Relaxed structures: MgTa2O6

Films of MgTa2O6 with (100) faces were cut to different thicknesses. Each has the bulk's composition, and bare surfaces. The in-plane lattice was held at the bulk's, and all atoms relaxed.

The (100) surface of MgTa2O6 (P42/mnm), 4.8 Å film, relaxed in PBE (VASP):
18
Lattice="4.7739 0 0 0 9.2534 0 0 0 17.3203" pbc="T T F"
O 4.109 1.671 6.434
O 4.109 7.583 6.434
O 3.797 4.627 6.548
Mg 4.536 0 7.458
Ta 4.523 3.094 7.499
Ta 4.523 6.159 7.499
O 1.026 4.627 8.135
O 1.01 1.634 8.339
O 1.01 7.619 8.339
O 3.397 2.992 8.981
O 3.397 6.261 8.981
O 3.413 0 9.185
Ta 2.136 1.532 9.822
Ta 2.136 7.721 9.822
Mg 2.149 4.627 9.862
O 1.41 0 10.773
O 1.722 2.956 10.886
O 1.722 6.297 10.886

The (100) surface of MgTa2O6 (P42/mnm), 7.2 Å film, relaxed in PBE (VASP):
27
Lattice="4.7739 0 0 0 9.2534 0 0 0 19.7072" pbc="T T F"
O 4.276 1.682 6.412
O 4.276 7.571 6.412
O 4.005 4.627 6.522
Mg 0.011 0 7.37
Ta 4.663 3.085 7.518
Ta 4.663 6.169 7.518
O 1.134 4.627 8.18
O 1.132 1.682 8.371
O 1.132 7.571 8.371
O 3.413 3.016 8.942
O 3.413 6.237 8.942
O 3.365 0 8.988
Ta 2.387 1.508 9.854
Mg 2.387 4.627 9.854
Ta 2.387 7.745 9.854
O 1.409 0 10.719
O 1.361 3.016 10.765
O 1.361 6.237 10.765
O 3.641 1.682 11.336
O 3.641 7.571 11.336
O 3.64 4.627 11.528
Ta 0.111 3.085 12.189
Ta 0.111 6.169 12.189
Mg 4.763 0 12.337
O 0.769 4.627 13.185
O 0.498 1.682 13.295
O 0.498 7.571 13.295

The (100) surface of MgTa2O6 (P42/mnm), 9.5 Å film, relaxed in PBE (VASP):
36
Lattice="4.7739 0 0 0 9.2534 0 0 0 22.0942" pbc="T T F"
O 4.205 1.683 6.4
O 4.205 7.57 6.4
O 3.903 4.627 6.527
Mg 4.661 0 7.396
Ta 4.581 3.083 7.506
Ta 4.581 6.17 7.506
O 1.058 4.627 8.145
O 1.047 1.659 8.379
O 1.047 7.594 8.379
O 3.334 3.015 8.926
O 3.334 6.239 8.926
O 3.27 0 8.977
Mg 2.248 4.627 9.807
Ta 2.278 1.532 9.857
Ta 2.278 7.721 9.857
O 1.388 0 10.754
O 1.354 2.996 10.797
O 1.354 6.257 10.797
O 3.741 1.63 11.297
O 3.775 4.627 11.34
O 3.741 7.623 11.297
Ta 4.665 3.094 12.237
Ta 4.665 6.159 12.237
Mg 4.635 0 12.287
O 0.883 4.627 13.117
O 0.947 1.612 13.168
O 0.947 7.641 13.168
O 3.434 2.967 13.715
O 3.434 6.286 13.715
O 3.445 0 13.949
Ta 2.194 1.544 14.588
Ta 2.194 7.71 14.588
Mg 2.275 4.627 14.698
O 1.516 0 15.567
O 1.818 2.943 15.695
O 1.818 6.31 15.695
